Relaxed structures: Rb2SiS3

The amount of Se in Rb2SiS3 was varied, by putting it in place of one S atom (site 1 of 3) in cells of 48 and 12 atoms. In each cell the atoms and the lattice relaxed.

Rb2SiS3 (C2/m), relaxed in HSE06:
{"group": "C2/m", "cell": {"a": 13.495, "b": 6.926, "c": 9.74, "beta": 125.84}, "sites": [["Rb", "4i", 0.0825, 0, 0.366], ["Rb", "4i", 0.1916, 0.5, 0.8129], ["S", "4g", 0, 0.2672, 0], ["S", "4i", 0.1125, 0.5, 0.3867], ["S", "4i", 0.2144, 0, 0.7797], ["Si", "4i", 0.1148, 0.5, 0.1758]]}

Se substituting for S (site 1 of 3) in Rb2SiS3 (C2/m), 4.17% Se, relaxed in HSE06 (doubtful):
48
Lattice="-5.6464 -6.9436 7.955 5.6464 -6.9436 -7.955 7.8499 -6.9436 7.8713" pbc="T T T"
Rb 4.708 -6.939 -5.046
Rb 7.695 -10.405 -2.953
S 4.142 -6.952 -1.774
Rb 3.633 -10.401 -1.518
Si 6.194 -6.96 -1.427
S 6.748 -12.297 -0.042
S 0 -12.026 0
S 0 -8.801 0
S 6.748 -8.575 -0.042
S 0 -5.078 0
S 0 -1.853 0
Rb 3.134 -13.892 1.44
Si 7.317 -13.87 1.385
Si 0.564 -10.414 1.381
Rb 9.863 -10.401 1.435
Rb 3.109 -6.94 1.45
Si 0.557 -3.465 1.385
S 9.369 -13.848 1.717
S 2.62 -10.416 1.707
S 2.61 -3.466 1.723
Rb 5.801 -10.405 2.869
Rb -0.956 -6.935 2.886
S 6.077 -6.958 3.018
S 6.084 -13.854 3.05
S -0.65 -10.411 3.062
S -0.667 -3.465 3.059
S 8.5 -17.354 4.81
S 8.517 -10.409 4.812
S 1.766 -6.91 4.821
S 1.773 -13.901 4.853
Rb 8.806 -13.879 4.985
Rb 2.078 -10.441 4.965
S 5.24 -10.409 6.148
S 5.23 -17.36 6.164
S -1.519 -6.904 6.154
Rb 4.741 -13.884 6.422
Rb -2.005 -10.411 6.448
Rb 4.716 -6.949 6.431
Si 7.286 -17.357 6.49
Si 7.293 -10.409 6.486
Si 0.533 -6.927 6.486
S 1.102 -12.297 7.913
Se 1.102 -8.693 7.913
Si 1.656 -13.904 9.299
Rb 4.209 -10.411 9.378
S 3.708 -13.896 9.645
Rb 0.125 -10.441 10.861
Rb 3.142 -13.883 12.918

Se substituting for S (site 1 of 3) in Rb2SiS3 (C2/m), 4.17% Se, relaxed in PBEsol:
48
Lattice="-5.515 -6.8155 7.8004 5.515 -6.8155 -7.8004 7.7471 -6.8155 7.7749" pbc="T T T"
Rb 4.61 -6.811 -4.957
Rb 7.547 -10.215 -2.859
S 4.024 -6.822 -1.741
Rb 3.571 -10.21 -1.483
Si 6.081 -6.831 -1.398
S 6.631 -12.025 -0.013
S 0 -11.846 0
S 0 -8.595 0
S 6.631 -8.458 -0.013
S 0 -5.027 0
S 0 -1.778 0
Rb 3.08 -13.636 1.435
Si 7.196 -13.612 1.412
Si 0.561 -10.221 1.379
Rb 3.054 -6.811 1.44
Si 0.554 -3.402 1.384
Rb 9.691 -10.21 1.458
S 9.254 -13.593 1.739
S 2.622 -10.224 1.699
S 2.612 -3.402 1.716
Rb 5.715 -10.215 2.834
Rb -0.924 -6.808 2.825
S 5.951 -6.83 3.05
S 5.959 -13.6 3.081
S -0.657 -10.218 3.063
S -0.673 -3.402 3.061
S 8.404 -17.034 4.712
S 1.796 -13.645 4.725
S 8.421 -10.217 4.713
S 1.788 -6.784 4.694
Rb 2.062 -10.25 4.899
Rb 8.671 -13.623 4.95
S -1.507 -6.778 6.036
S 5.125 -17.039 6.076
S 5.135 -10.218 6.058
Rb 4.693 -13.627 6.335
Rb -1.936 -10.217 6.327
Rb 4.667 -6.82 6.34
Si 7.186 -17.037 6.395
Si 7.193 -10.217 6.391
Si 0.551 -6.797 6.363
S 1.116 -12.028 7.788
Se 1.116 -8.575 7.788
Si 1.666 -13.647 9.173
Rb 4.168 -10.217 9.248
S 3.723 -13.637 9.516
Rb 0.17 -10.25 10.676
Rb 3.137 -13.627 12.732

Se substituting for S (site 1 of 3) in Rb2SiS3 (C2/m), 4.17% Se, relaxed in r2SCAN:
48
Lattice="-5.5455 -6.9144 7.8653 5.5455 -6.9144 -7.8653 7.7947 -6.9144 7.843" pbc="T T T"
Rb 4.634 -6.91 -5.017
Rb 7.595 -10.363 -2.863
S 4.072 -6.922 -1.754
Rb 3.63 -10.358 -1.495
Si 6.123 -6.93 -1.406
S 6.67 -12.229 -0.011
S 0 -11.988 0
S 0 -8.751 0
S 6.67 -8.551 -0.011
S 0 -5.07 0
S 0 -1.834 0
Rb 3.061 -13.834 1.45
Si 7.234 -13.808 1.425
Si 0.559 -10.37 1.389
Si 0.552 -3.452 1.394
Rb 9.71 -10.358 1.473
Rb 3.034 -6.911 1.454
S 2.613 -10.372 1.714
S 2.604 -3.452 1.731
S 9.286 -13.789 1.757
Rb 5.746 -10.363 2.841
Rb -0.932 -6.907 2.829
S 5.998 -13.795 3.088
S -0.659 -10.367 3.067
S 5.987 -6.929 3.054
S -0.674 -3.451 3.065
S 8.454 -17.281 4.776
S 1.807 -13.844 4.789
S 8.469 -10.366 4.778
S 1.797 -6.881 4.755
Rb 8.727 -13.822 5.014
Rb 2.078 -10.401 4.961
S 5.181 -17.287 6.129
S 5.191 -10.367 6.112
S -1.491 -6.874 6.086
Rb 4.761 -13.825 6.389
Rb -1.911 -10.367 6.378
Si 7.243 -10.366 6.449
Si 0.56 -6.894 6.418
Rb 4.733 -6.919 6.393
Si 7.236 -17.284 6.454
S 1.125 -12.233 7.854
Se 1.125 -8.664 7.854
Si 1.672 -13.845 9.249
Rb 4.16 -10.367 9.33
S 3.723 -13.836 9.597
Rb 0.171 -10.401 10.747
Rb 3.161 -13.825 12.86

Se substituting for S (site 1 of 3) in Rb2SiS3 (C2/m), 4.17% Se, relaxed in r2SCAN+rVV10:
48
Lattice="-5.4312 -6.8387 7.7727 5.4312 -6.8387 -7.7727 7.7105 -6.8387 7.8044" pbc="T T T"
Rb 4.548 -6.835 -4.961
Rb 7.471 -10.25 -2.8
S 3.983 -6.844 -1.731
Rb 3.594 -10.244 -1.463
Si 6.031 -6.854 -1.38
S 6.571 -12.074 0.016
S 0 -11.875 0
S 0 -8.637 0
S 6.571 -8.475 0.016
S 0 -5.033 0
S 0 -1.797 0
Rb 2.999 -13.682 1.447
Si 0.552 -10.257 1.39
Rb 2.972 -6.835 1.447
Si 0.547 -3.414 1.394
Si 7.128 -13.655 1.453
Rb 9.547 -10.244 1.495
S 2.604 -10.259 1.714
S 2.596 -3.415 1.731
S 9.177 -13.638 1.784
Rb 5.671 -10.25 2.832
Rb -0.906 -6.832 2.795
S 5.891 -13.645 3.113
S -0.668 -10.253 3.064
S 5.879 -6.854 3.08
S -0.68 -3.414 3.064
S 8.378 -17.092 4.74
S 1.832 -13.692 4.725
S 8.39 -10.253 4.741
S 1.82 -6.807 4.692
Rb 2.067 -10.287 4.93
Rb 8.616 -13.671 5.01
S -1.467 -6.799 6.02
S 5.107 -17.098 6.09
S 5.115 -10.254 6.074
Rb -1.838 -10.254 6.313
Si 7.158 -17.095 6.415
Rb 4.739 -13.673 6.357
Si 7.164 -10.253 6.41
Si 0.582 -6.816 6.351
Rb 4.712 -6.844 6.358
S 1.14 -12.082 7.789
Se 1.14 -8.583 7.789
Si 1.68 -13.693 9.185
Rb 4.117 -10.254 9.264
S 3.727 -13.683 9.535
Rb 0.213 -10.287 10.647
Rb 3.163 -13.674 12.765

Se substituting for S (site 1 of 3) in Rb2SiS3 (C2/m), 16.7% Se, relaxed in HSE06:
12
Lattice="0 -6.987 0 -6.7453 3.4935 0.0321 -1.1128 3.4935 -7.9947" pbc="T T T"
Rb -4.709 0.019 -6.507
Si -7.286 3.501 -6.535
S -5.232 3.529 -6.206
Rb -2.064 -3.493 -5.021
S -1.767 0.03 -4.896
S -6.091 0.03 -3.066
Rb -5.794 3.494 -2.941
S -2.626 -3.458 -1.757
Rb -3.149 0.019 -1.455
Si -0.572 -3.486 -1.427
Se 0 -5.256 0
S 0 -1.919 0

Se substituting for S (site 1 of 3) in Rb2SiS3 (C2/m), 16.7% Se, relaxed in PBEsol:
12
Lattice="0 -6.8596 0 -6.6266 3.4298 -0.0055 -1.1373 3.4298 -7.8619" pbc="T T T"
Rb -4.668 0.021 -6.407
Si -7.193 3.439 -6.443
S -5.134 3.467 -6.121
Rb -2.054 -3.434 -4.954
S -1.796 0.027 -4.761
S -5.968 0.027 -3.107
Rb -5.71 3.426 -2.913
S -2.63 -3.393 -1.746
Rb -3.095 0.021 -1.461
Si -0.571 -3.42 -1.425
Se 0 -5.201 0
S 0 -1.839 0

Se substituting for S (site 1 of 3) in Rb2SiS3 (C2/m), 16.7% Se, relaxed in r2SCAN:
12
Lattice="0 -6.9631 0 -6.6684 3.4816 -0.0083 -1.1478 3.4816 -7.9265" pbc="T T T"
Rb -4.735 0.019 -6.457
Si -7.246 3.493 -6.499
S -5.193 3.519 -6.172
Rb -2.073 -3.489 -5.017
S -1.806 0.029 -4.82
S -6.01 0.029 -3.115
Rb -5.743 3.474 -2.918
S -2.623 -3.444 -1.763
Rb -3.081 0.019 -1.478
Si -0.57 -3.47 -1.436
Se 0 -5.244 0
S 0 -1.898 0

Se substituting for S (site 1 of 3) in Rb2SiS3 (C2/m), 16.7% Se, relaxed in r2SCAN+rVV10:
12
Lattice="0 -6.8865 0 -6.57 3.4432 -0.042 -1.1711 3.4432 -7.8592" pbc="T T T"
Si -7.177 3.456 -6.465
Rb -4.717 0.019 -6.419
S -5.126 3.481 -6.139
Rb -2.066 -3.453 -4.985
S -1.834 0.027 -4.753
S -5.907 0.027 -3.148
Rb -5.675 3.433 -2.916
S -2.615 -3.405 -1.762
Rb -3.024 0.019 -1.482
Si -0.565 -3.431 -1.437
Se 0 -5.201 0
S 0 -1.857 0
